Relaxed structures: Pb5SSe2Te2

One point defect at a time was put into Pb5SSe2Te2: Se vacancy; Te vacancy; Cu interstitial. The perfect cell has 30 atoms. Its lattice was held, and the atoms relaxed.

Pb5SSe2Te2 (C2/m), relaxed in r2SCAN (our DFT code):
{"group": "C2/m", "cell": {"a": 7.686, "b": 4.443, "c": 18.29, "beta": 98.03}, "sites": [["Pb", "2d", 0, 0.5, 0.5], ["Pb", "4i", 0.0945, 0, 0.2821], ["Pb", "4i", 0.1968, 0.5, 0.0894], ["S", "2a", 0, 0, 0], ["Se", "4i", 0.1041, 0.5, 0.8136], ["Te", "4i", 0.2026, 0, 0.6087]]}

Pb5SSe2Te2 (C2/m), relaxed in PBEsol (our DFT code):
{"group": "C2/m", "cell": {"a": 7.574, "b": 4.388, "c": 18.062, "beta": 98.08}, "sites": [["Pb", "2d", 0, 0.5, 0.5], ["Pb", "4i", 0.0945, 0, 0.2817], ["Pb", "4i", 0.1968, 0.5, 0.089], ["S", "2a", 0, 0, 0], ["Se", "4i", 0.104, 0.5, 0.8138], ["Te", "4i", 0.2026, 0, 0.6088]]}

A neutral Se vacancy in Pb5SSe2Te2 (C2/m), 30-atom cell, relaxed in r2SCAN (our DFT code):
29
Lattice="-6.6567 -3.8432 0.0013 0.0039 -7.6932 0.0007 2.2162 1.2795 18.11" pbc="T T T"
S -4.288 -7.787 0.013
S -2.228 -3.67 0.012
S -0.148 -0.086 0.003
Pb -2.197 -6.792 1.699
Pb -0.32 -2.357 1.698
Pb -4.059 -2.344 1.727
Se -4.445 -5.122 3.377
Se 0.002 -5.138 3.377
Pb 0.129 0.074 5.033
Pb -4.583 -7.597 5.055
Pb -2.211 -4.021 5.055
Te -2.223 -6.42 7.04
Te -4.451 -2.57 7.028
Te -0.011 -2.565 7.039
Pb 0.004 -5.151 9.004
Pb -4.455 -5.114 9.005
Pb -2.214 -1.278 9.098
Te -4.443 -7.696 11.032
Te -2.225 -3.849 11.031
Te -0.009 -0.005 10.957
Pb -2.224 -6.403 13.013
Pb -4.433 -2.559 13.011
Pb 0.003 -2.575 13.012
Se -4.347 -5.188 14.748
Se -0.006 -5.021 14.747
Se -2.324 -1.342 14.761
Pb -0.001 -0.001 16.46
Pb -4.423 -7.686 16.553
Pb -2.207 -3.837 16.552

A neutral Se vacancy in Pb5SSe2Te2 (C2/m), 30-atom cell, relaxed in PBEsol (our DFT code):
29
Lattice="-6.5595 -3.7871 -0.0031 0.0113 -7.5939 -0.0015 2.1928 1.266 17.8839" pbc="T T T"
S -4.356 -7.597 0.033
S -2.187 -3.78 0.035
S -0.015 -0.009 0.038
Pb -2.172 -6.511 1.684
Pb -4.178 -2.412 1.715
Pb -0.153 -2.432 1.685
Se 0.02 -5.079 3.279
Se -4.377 -5.037 3.277
Pb -4.395 -7.561 4.979
Pb -2.174 -3.833 4.98
Pb 0.024 0.014 4.97
Te -2.178 -6.319 6.909
Te -4.381 -2.529 6.882
Te 0.01 -2.534 6.91
Pb 0.013 -5.071 8.934
Pb -4.374 -5.047 8.933
Pb -2.182 -1.26 8.915
Te -4.361 -7.585 10.847
Te -2.179 -3.791 10.849
Te -0.001 -0.001 10.838
Pb -2.183 -6.317 12.868
Pb -4.368 -2.522 12.878
Pb 0.009 -2.538 12.869
Se -4.352 -5.062 14.55
Se 0.011 -5.045 14.552
Se -2.195 -1.267 14.563
Pb 0.004 0.002 16.332
Pb -4.357 -7.592 16.37
Pb -2.182 -3.784 16.371

A neutral Se vacancy in Pb5SSe2Te2 (C2/m), 30-atom cell, relaxed in rev-vdW-DF2 (CP2K):
29
Lattice="-6.7307 -3.886 -0.0072 0.0049 -7.7804 -0.0036 2.2584 1.3039 18.3567" pbc="T T T"
S -4.453 -7.8 0.02
S -2.246 -3.851 0.023
S -0.053 -0.031 0.018
Pb -2.232 -6.666 1.732
Pb -0.153 -2.495 1.735
Pb -4.284 -2.473 1.769
Se -4.491 -5.166 3.361
Se 0.016 -5.201 3.365
Pb -4.499 -7.756 5.116
Pb -2.231 -3.913 5.12
Pb 0.028 0.016 5.119
Te -2.236 -6.469 7.085
Te -4.494 -2.595 7.063
Te 0.015 -2.596 7.089
Pb -4.484 -5.175 9.175
Pb 0.012 -5.191 9.179
Pb -2.229 -1.287 9.156
Te -4.475 -7.774 11.126
Te -2.235 -3.883 11.13
Te 0.001 0.001 11.111
Pb -2.238 -6.47 13.206
Pb -4.475 -2.584 13.219
Pb 0.013 -2.597 13.209
Se -4.452 -5.196 14.92
Se 0.01 -5.152 14.924
Se -2.264 -1.307 14.933
Pb -4.466 -7.776 16.799
Pb -2.232 -3.874 16.802
Pb 0.014 0.008 16.753

A neutral Te vacancy in Pb5SSe2Te2 (C2/m), 30-atom cell, relaxed in r2SCAN (our DFT code):
29
Lattice="-6.6567 -3.8432 0.0013 0.0039 -7.6932 0.0007 2.2162 1.2795 18.11" pbc="T T T"
Pb -4.391 -2.535 1.649
Pb -2.223 -6.44 1.655
Pb -0.028 -2.555 1.654
Se -4.418 -5.148 3.391
Se -0.007 -5.102 3.39
Se -2.244 -1.295 3.351
Pb -4.463 -7.67 5.101
Pb -2.214 -3.88 5.101
Pb 0.026 0.015 5.289
Te -2.252 -6.397 7.121
Te -0.005 -2.602 7.12
Te -4.402 -2.542 7.133
Pb 0.006 -5.494 9.114
Pb -4.752 -4.941 9.115
Pb -1.893 -1.093 9.133
Te -4.429 -7.701 10.981
Te -2.223 -3.835 10.98
Pb -2.294 -6.357 12.937
Pb 0.009 -2.658 12.937
Pb -4.369 -2.522 12.924
Se -4.292 -5.216 14.674
Se -0.002 -4.959 14.674
Se -2.38 -1.374 14.668
Pb -4.432 -7.706 16.467
Pb -2.229 -3.835 16.467
Pb 0.008 0.004 16.548
S -2.112 -6.483 18.088
S -0.01 -2.438 18.087
S 2.098 1.211 18.063

A neutral Te vacancy in Pb5SSe2Te2 (C2/m), 30-atom cell, relaxed in PBEsol (our DFT code):
29
Lattice="-6.5595 -3.7871 -0.0031 0.0113 -7.5939 -0.0015 2.1928 1.266 17.8839" pbc="T T T"
Pb -2.182 -6.324 1.608
Pb -4.355 -2.515 1.61
Pb 0.003 -2.534 1.61
Se -2.186 -1.262 3.338
Se -4.386 -5.053 3.352
Se 0.002 -5.079 3.353
Pb -4.372 -7.586 5.028
Pb -2.185 -3.8 5.029
Pb 0.019 0.011 5.201
Te -2.255 -6.292 7.056
Te -0.005 -2.614 7.058
Te -4.298 -2.482 7.07
Pb 0.007 -5.296 9.005
Pb -4.571 -4.94 9.004
Pb -1.939 -1.12 9.047
Te -4.352 -7.601 10.827
Te -2.188 -3.775 10.829
Pb -2.177 -6.314 12.767
Pb -4.368 -2.522 12.764
Pb 0.014 -2.535 12.768
Se -4.275 -5.106 14.478
Se 0.012 -4.956 14.48
Se -2.279 -1.316 14.468
Pb -4.355 -7.587 16.272
Pb -2.177 -3.785 16.274
Pb 0.015 0.009 16.271
S -2.121 -6.355 17.858
S 0.006 -2.466 17.859
S 2.124 1.226 17.854

A neutral Te vacancy in Pb5SSe2Te2 (C2/m), 30-atom cell, relaxed in rev-vdW-DF2 (CP2K) (doubtful: this method may have relaxed the cell to another structure than the given one):
29
Lattice="-6.7307 -3.886 -0.0072 0.0049 -7.7804 -0.0036 2.2584 1.3039 18.3567" pbc="T T T"
S -4.501 -7.766 0.021
S -6.703 -3.87 0.011
S -2.24 -3.91 0.025
Pb -2.237 -6.475 1.588
Pb -4.493 -2.594 1.578
Pb 0.01 -2.595 1.592
Se -4.498 -5.176 3.471
Se 0.004 -5.202 3.474
Se -2.221 -1.282 3.49
Pb -4.476 -7.781 5.155
Pb -2.241 -3.881 5.158
Pb 0 0 5.183
Te -2.275 -6.458 7.277
Te -4.44 -2.564 7.293
Te 0.005 -2.636 7.281
Pb -4.473 -5.19 9.221
Pb 0.004 -5.173 9.224
Pb -2.24 -1.293 9.231
Te -4.469 -7.783 11.241
Te -2.24 -3.873 11.245
Pb -1.965 -6.63 13.049
Pb -4.764 -2.751 13.024
Pb 0.012 -2.282 13.053
Se -4.456 -5.179 14.907
Se 0.022 -5.164 14.91
Se -2.24 -1.293 14.91
Pb -4.467 -7.768 16.625
Pb -2.225 -3.879 16.629
Pb 0.008 0.005 16.627

A neutral Cu interstitial in Pb5SSe2Te2 (C2/m), 30-atom cell, relaxed in r2SCAN (our DFT code):
31
Lattice="-6.6567 -3.8432 0.0013 0.0039 -7.6932 0.0007 2.2162 1.2795 18.11" pbc="T T T"
S -4.432 -7.727 0.01
S -6.632 -3.829 0.028
S -2.247 -3.825 0.009
Pb -2.206 -6.414 1.598
Pb -4.436 -2.561 1.591
Pb 0.002 -2.553 1.597
Se -4.442 -5.187 3.36
Se -0.052 -5.103 3.359
Se -2.168 -1.252 3.361
Pb -4.436 -7.746 5.029
Pb -2.266 -3.819 5.028
Pb 0.06 0.034 5.033
Te -2.219 -6.41 6.974
Te -0.001 -2.566 6.974
Te -4.438 -2.562 7.25
Pb -2.056 -1.187 8.946
Pb -4.436 -5.324 8.951
Pb -0.169 -5.029 8.95
Cu -4.443 -2.565 10.113
Te -4.432 -7.766 11.045
Te -2.281 -3.805 11.044
Te 0.06 0.035 11.048
Pb -2.218 -6.409 13.029
Pb 0.001 -2.566 13.028
Pb -4.454 -2.572 13.244
Se -4.433 -5.165 14.779
Se -0.029 -5.107 14.778
Se -2.193 -1.266 14.787
Pb -4.43 -7.688 16.537
Pb -2.213 -3.842 16.536
Pb -0.018 -0.01 16.537

A neutral Cu interstitial in Pb5SSe2Te2 (C2/m), 30-atom cell, relaxed in PBEsol (our DFT code):
31
Lattice="-6.5595 -3.7871 -0.0031 0.0113 -7.5939 -0.0015 2.1928 1.266 17.8839" pbc="T T T"
S -4.364 -7.612 0.004
S -6.543 -3.778 0.023
S -2.203 -3.78 0.006
Pb -2.176 -6.325 1.569
Pb -4.369 -2.522 1.58
Pb 0.005 -2.529 1.57
Se -4.374 -5.11 3.308
Se -0.042 -5.04 3.31
Se -2.141 -1.236 3.31
Pb -4.364 -7.65 4.965
Pb -2.237 -3.761 4.967
Pb 0.064 0.037 4.972
Te -2.178 -6.322 6.874
Te 0.007 -2.532 6.876
Te -4.373 -2.524 7.143
Pb -4.363 -5.258 8.847
Pb -0.165 -4.956 8.848
Pb -2.013 -1.162 8.84
Cu -4.375 -2.526 9.935
Te -4.353 -7.661 10.911
Te -2.24 -3.746 10.912
Te 0.062 0.036 10.915
Pb -2.172 -6.321 12.871
Pb 0.01 -2.528 12.873
Pb -4.378 -2.528 13.061
Se -4.358 -5.091 14.597
Se -0.017 -5.035 14.599
Se -2.148 -1.24 14.6
Pb -4.356 -7.585 16.33
Pb -2.176 -3.786 16.332
Pb 0.004 0.002 16.333

A neutral Cu interstitial in Pb5SSe2Te2 (C2/m), 30-atom cell, relaxed in rev-vdW-DF2 (CP2K):
31
Lattice="-6.7307 -3.886 -0.0072 0.0049 -7.7804 -0.0036 2.2584 1.3039 18.3567" pbc="T T T"
S -4.483 -7.795 0.004
S -6.715 -3.877 0.017
S -2.257 -3.879 0.008
Pb -2.231 -6.48 1.615
Pb -4.479 -2.586 1.617
Pb 0.008 -2.586 1.619
Se -4.486 -5.228 3.395
Se -0.035 -5.165 3.398
Se -2.202 -1.271 3.4
Pb -4.477 -7.832 5.093
Pb -2.286 -3.856 5.096
Pb 0.065 0.037 5.102
Te -2.235 -6.478 7.059
Te 0.008 -2.591 7.063
Te -4.484 -2.589 7.315
Pb -4.477 -5.384 9.066
Pb -0.166 -5.079 9.069
Pb -2.073 -1.197 9.065
Cu -4.502 -2.599 10.217
Te -4.47 -7.843 11.191
Te -2.292 -3.844 11.195
Te 0.055 0.032 11.204
Pb -2.229 -6.475 13.204
Pb 0.014 -2.588 13.208
Pb -4.484 -2.589 13.408
Se -4.469 -5.21 14.977
Se -0.011 -5.16 14.981
Se -2.2 -1.27 14.982
Pb -4.464 -7.766 16.752
Pb -2.222 -3.878 16.756
Pb 0.011 0.006 16.759
